Computed properties of IrGaS (Pmn21)

The starting structure is a calculated one from the Alexandria database (agm001033006).

VASP relaxed the cell in r2SCAN, with PBE PAW potentials (S, Ga_d, Ir), a 450 eV cutoff, Gaussian smearing of 0.02 eV. That geometry also served for the hybrid HSE06 (VASP).

Computing times, on virtual CPUs of a shared Intel Xeon server
Method | k-points | One run
r2SCAN (VASP) | 8×4×4 | 1.7 min on 1 CPU
MS2 (VASP) | 8×4×4 | 2 min on 1 CPU
HSE06 (VASP) | 5×3×2 | 7.7 min on 2 CPUs
DD-PBE0 (VASP) | 5×3×2 | 3.3 min on 2 CPUs
One run is the wall time to compute the 6-atom cell from scratch, at fixed geometry with those k-points, plus any analysis of its bands, orbitals and charges, which differs between methods. One run of DD-PBE0 (VASP) leaves out the run for its permittivity.

Spin-orbit coupling is left out of the gap, though the crystal holds Ir. The formation energy's elemental references include the S8 molecule. A mobility here is the drift mobility that phonons alone allow, with no impurities, defects or alloy disorder; a Hall mobility can be 0.6 to 2 times that. It is from the Boltzmann equation at the r2SCAN geometry, with bands fitted to a separate HSE06 run and spin–orbit coupling added. The phonons and couplings are PBEsol's, as the program for them takes no meta-GGA. The phonons are adjusted to match the speeds of sound and zone-centre vibrations of r2SCAN (VASP), and PBEsol's permittivity is lowered by a rule tuned to measured ones. In tests with r2SCAN the mobility was 0.7 to 1.2 times the highest measured one for the purest crystals (Si, Ge, GaAs and InP). Across 33 crystals this ratio was typically 1.3, as it was with PBEsol, and between 0.8 and 5 in four cases out of five. A change of under about 10% can be numerical. For holes, two kinds of valley lie so close in energy that HSE06's usual error could change the mobility greatly.

The crystal is orthorhombic (Pmn21). Its primitive cell in POSCAR format:
IrGaS
1.0
2.9264 0 0
0 5.4389 0
0 0 6.1533
S Ga Ir
2 2 2
Direct
0 0.4218 0.7361
0.5 0.5782 0.2361
0 0.0777 0.9991
0.5 0.9223 0.4991
0 0.2787 0.3553
0.5 0.7213 0.8553

Property | Method and value
Band gap (eV) | r2SCAN gives 0.82, HSE06 gives 1.26
Formation energy (eV/atom) | r2SCAN gives −0.516
Volume per atom (Å³) | r2SCAN gives 16.32
Electron mobility at 300 K (mean over directions), in cm²/(V s) | r2SCAN gives 95.6

In r2SCAN the gap is indirect; the valence edge is mainly Ir d and S p; the conduction edge is mainly Ir d. The machine-learned potential MACE-MPA-0 disagrees on the formation energy, giving −0.348 eV/atom. MS2 in the program VASP disagrees on the formation energy, giving −0.380 eV/atom.

At 0 K, r2SCAN finds no imaginary vibration at the zone centre, though the machine-learned potential MACE-MPA-0 finds it unstable, with imaginary vibration in a supercell of 24 atoms (down to 33i cm⁻¹).